Relaxed structures: Ga3AlSb4

One point defect at a time was put into Ga3AlSb4: Ga vacancy (site 1 of 3); Sb vacancy (site 3 of 4); Sb vacancy (site 4 of 4). The perfect cell has 32 atoms. Its lattice was held, and the atoms relaxed.

Ga3AlSb4 (R3m), relaxed in LDA (VASP):
{"group": "R3m", "cell": {"a": 4.3, "c": 42.036}, "sites": [["Al", "3a", 0, 0, 0.9999], ["Ga", "3a", 0, 0, 0.2495], ["Ga", "3a", 0, 0, 0.4999], ["Ga", "3a", 0, 0, 0.7504], ["Sb", "3a", 0, 0, 0.0631], ["Sb", "3a", 0, 0, 0.312], ["Sb", "3a", 0, 0, 0.5623], ["Sb", "3a", 0, 0, 0.8128]]}

A neutral Ga vacancy (site 1 of 3) in Ga3AlSb4 (R3m), 32-atom cell, relaxed in LDA (VASP):
{"group": "R3m", "cell": {"a": 8.601, "c": 42.036}, "sites": [["Al", "3a", 0, 0, 0.9991], ["Al", "9b", 0.0134, 0.5067, 0.9981], ["Ga", "3a", 0, 0, 0.501], ["Ga", "3a", 0, 0, 0.7507], ["Ga", "9b", 0.1668, 0.3335, 0.084], ["Ga", "9b", 0.1675, 0.335, 0.836], ["Ga", "9b", 0.1709, 0.3418, 0.582], ["Sb", "3a", 0, 0, 0.0627], ["Sb", "3a", 0, 0, 0.3024], ["Sb", "3a", 0, 0, 0.5635], ["Sb", "3a", 0, 0, 0.814], ["Sb", "9b", 0.0009, 0.5004, 0.8132], ["Sb", "9b", 0.0015, 0.5007, 0.0622], ["Sb", "9b", 0.0024, 0.5012, 0.3116], ["Sb", "9b", 0.183, 0.3661, 0.8985]]}

A neutral Sb vacancy (site 3 of 4) in Ga3AlSb4 (R3m), 32-atom cell, relaxed in LDA (VASP):
{"group": "R3m", "cell": {"a": 8.601, "c": 42.036}, "sites": [["Al", "3a", 0, 0, 0.0001], ["Al", "9b", 0.169, 0.338, 0.3352], ["Ga", "3a", 0, 0, 0.2489], ["Ga", "3a", 0, 0, 0.499], ["Ga", "3a", 0, 0, 0.7726], ["Ga", "9b", 0.0077, 0.5038, 0.4961], ["Ga", "9b", 0.1672, 0.3345, 0.5821], ["Ga", "9b", 0.1711, 0.3422, 0.0814], ["Sb", "3a", 0, 0, 0.0632], ["Sb", "3a", 0, 0, 0.314], ["Sb", "3a", 0, 0, 0.5615], ["Sb", "9b", 0.0003, 0.5002, 0.3116], ["Sb", "9b", 0.0024, 0.5012, 0.5599], ["Sb", "9b", 0.1679, 0.3357, 0.144], ["Sb", "9b", 0.1788, 0.3576, 0.3991]]}

A neutral Sb vacancy (site 4 of 4) in Ga3AlSb4 (R3m), 32-atom cell, relaxed in LDA (VASP) (doubtful):
{"group": "R3m", "cell": {"a": 8.601, "c": 42.036}, "sites": [["Al", "3a", 0, 0, 0.0206], ["Al", "9b", 0.1699, 0.3399, 0.3323], ["Ga", "3a", 0, 0, 0.2502], ["Ga", "3a", 0, 0, 0.498], ["Ga", "3a", 0, 0, 0.7488], ["Ga", "9b", 0.0266, 0.5133, 0.7447], ["Ga", "9b", 0.1676, 0.3352, 0.8323], ["Ga", "9b", 0.1696, 0.3392, 0.5853], ["Sb", "3a", 0, 0, 0.3126], ["Sb", "3a", 0, 0, 0.5642], ["Sb", "3a", 0, 0, 0.8118], ["Sb", "9b", 0.0006, 0.5003, 0.0621], ["Sb", "9b", 0.0044, 0.5022, 0.8092], ["Sb", "9b", 0.1667, 0.3334, 0.8953], ["Sb", "9b", 0.1782, 0.3564, 0.6489]]}
